Relaxed structures: TaWGe2Si2

Films of TaWGe2Si2 with (110) faces were cut to different thicknesses. Each has the bulk's composition, and bare surfaces. Indices refer to the conventional cell of the ordered crystal (P4/mmm). The in-plane lattice was held at the bulk's, and all atoms relaxed.

TaWGe2Si2 (P4/mmm), relaxed in r2SCAN:
{"group": "P4/mmm", "cell": {"a": 3.287, "c": 8.164}, "sites": [["Ge", "2h", 0.5, 0.5, 0.1721], ["Si", "2g", 0, 0, 0.3425], ["Ta", "1a", 0, 0, 0], ["W", "1d", 0.5, 0.5, 0.5]]}

The (110) surface of TaWGe2Si2 (P4/mmm), 4.6 Å film, relaxed in r2SCAN:
12
Lattice="8.1638 0 0 0 4.6489 0 0 0 15.3141" pbc="T T F"
Ge 1.528 0 6.252
Ge 6.636 0 6.252
W 4.082 0 6.565
Si 2.817 2.324 6.571
Si 5.347 2.324 6.571
Ta 0 2.324 6.856
Ta 0 0 8.458
Si 2.817 0 8.743
Si 5.347 0 8.743
W 4.082 2.324 8.749
Ge 1.528 2.324 9.062
Ge 6.636 2.324 9.062

The (110) surface of TaWGe2Si2 (P4/mmm), 4.6 Å film, relaxed in PBEsol:
12
Lattice="8.1627 0 0 0 4.6281 0 0 0 15.3141" pbc="T T F"
Ge 1.52 0 6.257
Ge 6.643 0 6.257
W 4.081 0 6.572
Si 2.809 2.314 6.571
Si 5.354 2.314 6.571
Ta 0 2.314 6.853
Ta 0 0 8.461
Si 2.809 0 8.743
Si 5.354 0 8.743
W 4.081 2.314 8.743
Ge 1.52 2.314 9.057
Ge 6.643 2.314 9.057

The (110) surface of TaWGe2Si2 (P4/mmm), 6.9 Å film, relaxed in r2SCAN:
18
Lattice="8.1638 0 0 0 4.6489 0 0 0 17.6283" pbc="T T F"
Ge 1.409 0 6.36
Ge 6.754 0 6.36
Ta 0 2.324 6.535
Si 2.859 2.324 6.49
Si 5.304 2.324 6.49
W 4.082 0 6.713
Ta 0 0 8.814
Si 2.771 0 8.814
Si 5.392 0 8.814
Ge 1.393 2.324 8.814
W 4.082 2.324 8.814
Ge 6.771 2.324 8.814
W 4.082 0 10.915
Ta 0 2.324 11.094
Si 2.859 2.324 11.138
Si 5.304 2.324 11.138
Ge 1.409 0 11.268
Ge 6.754 0 11.268

The (110) surface of TaWGe2Si2 (P4/mmm), 6.9 Å film, relaxed in PBEsol:
18
Lattice="8.1627 0 0 0 4.6281 0 0 0 17.6283" pbc="T T F"
Ge 1.416 0 6.373
Ge 6.747 0 6.373
Ta 0 2.314 6.544
Si 2.844 2.314 6.503
Si 5.318 2.314 6.503
W 4.081 0 6.715
Ta 0 0 8.814
Si 2.764 0 8.814
Si 5.399 0 8.814
Ge 1.39 2.314 8.814
W 4.081 2.314 8.814
Ge 6.773 2.314 8.814
W 4.081 0 10.913
Ta 0 2.314 11.085
Si 2.844 2.314 11.125
Si 5.318 2.314 11.125
Ge 1.416 0 11.255
Ge 6.747 0 11.255

The (110) surface of TaWGe2Si2 (P4/mmm), 9.3 Å film, relaxed in r2SCAN:
24
Lattice="8.1638 0 0 0 4.6489 0 0 0 19.9424" pbc="T T F"
Ge 1.437 0 6.279
Ge 6.727 0 6.279
Ta 0 2.324 6.499
Si 2.865 2.324 6.54
Si 5.299 2.324 6.54
W 4.082 0 6.707
Ta 0 0 8.715
Si 2.766 0 8.804
Si 5.398 0 8.804
Ge 1.402 2.324 8.771
Ge 6.762 2.324 8.771
W 4.082 2.324 8.895
W 4.082 0 11.048
Si 2.766 2.324 11.138
Si 5.398 2.324 11.138
Ge 1.402 0 11.172
Ge 6.762 0 11.172
Ta 0 2.324 11.227
W 4.082 2.324 13.235
Ta 0 0 13.444
Si 2.865 0 13.403
Si 5.299 0 13.403
Ge 1.437 2.324 13.663
Ge 6.727 2.324 13.663

The (110) surface of TaWGe2Si2 (P4/mmm), 9.3 Å film, relaxed in PBEsol:
24
Lattice="8.1627 0 0 0 4.6281 0 0 0 19.9424" pbc="T T F"
Ge 1.438 0 6.3
Ge 6.725 0 6.3
Ta 0 2.314 6.521
Si 2.855 2.314 6.555
Si 5.308 2.314 6.555
W 4.081 0 6.712
Ta 0 0 8.725
Si 2.76 0 8.806
Si 5.403 0 8.806
Ge 1.4 2.314 8.783
Ge 6.763 2.314 8.783
W 4.081 2.314 8.903
W 4.081 0 11.039
Si 2.76 2.314 11.136
Si 5.403 2.314 11.136
Ge 1.4 0 11.16
Ge 6.763 0 11.16
Ta 0 2.314 11.218
W 4.081 2.314 13.231
Ta 0 0 13.421
Si 2.855 0 13.387
Si 5.308 0 13.387
Ge 1.438 2.314 13.643
Ge 6.725 2.314 13.643

The (110) surface of TaWGe2Si2 (P4/mmm), 11.6 Å film, relaxed in r2SCAN:
30
Lattice="8.1638 0 0 0 4.6489 0 0 0 22.2566" pbc="T T F"
Ge 1.448 0 6.27
Ge 6.715 0 6.27
Ta 0 2.324 6.496
Si 2.864 2.324 6.554
Si 5.3 2.324 6.554
W 4.082 0 6.735
Ta 0 0 8.695
Si 2.772 0 8.828
Si 5.392 0 8.828
Ge 1.407 2.324 8.753
Ge 6.757 2.324 8.753
W 4.082 2.324 8.905
Ge 1.378 0 11.128
W 4.082 0 11.128
Ge 6.785 0 11.128
Ta 0 2.324 11.128
Si 2.765 2.324 11.128
Si 5.399 2.324 11.128
Si 2.772 0 13.429
Si 5.392 0 13.429
W 4.082 2.324 13.351
Ge 1.407 2.324 13.504
Ge 6.757 2.324 13.504
Ta 0 0 13.562
W 4.082 0 15.522
Si 2.864 2.324 15.703
Si 5.3 2.324 15.703
Ta 0 2.324 15.761
Ge 1.448 0 15.987
Ge 6.715 0 15.987

The (110) surface of TaWGe2Si2 (P4/mmm), 11.6 Å film, relaxed in PBEsol:
30
Lattice="8.1627 0 0 0 4.6281 0 0 0 22.2566" pbc="T T F"
Ge 1.448 0 6.29
Ge 6.714 0 6.29
Ta 0 2.314 6.529
Si 2.854 2.314 6.573
Si 5.309 2.314 6.573
W 4.081 0 6.743
Ta 0 0 8.702
Si 2.766 0 8.835
Si 5.397 0 8.835
Ge 1.407 2.314 8.772
Ge 6.756 2.314 8.772
W 4.081 2.314 8.917
Ge 1.378 0 11.128
W 4.081 0 11.128
Ge 6.785 0 11.128
Ta 0 2.314 11.128
Si 2.758 2.314 11.128
Si 5.405 2.314 11.128
W 4.081 2.314 13.34
Si 2.766 0 13.422
Si 5.397 0 13.422
Ge 1.407 2.314 13.484
Ge 6.756 2.314 13.484
Ta 0 0 13.555
W 4.081 0 15.514
Ta 0 2.314 15.728
Si 2.854 2.314 15.684
Si 5.309 2.314 15.684
Ge 1.448 0 15.966
Ge 6.714 0 15.966
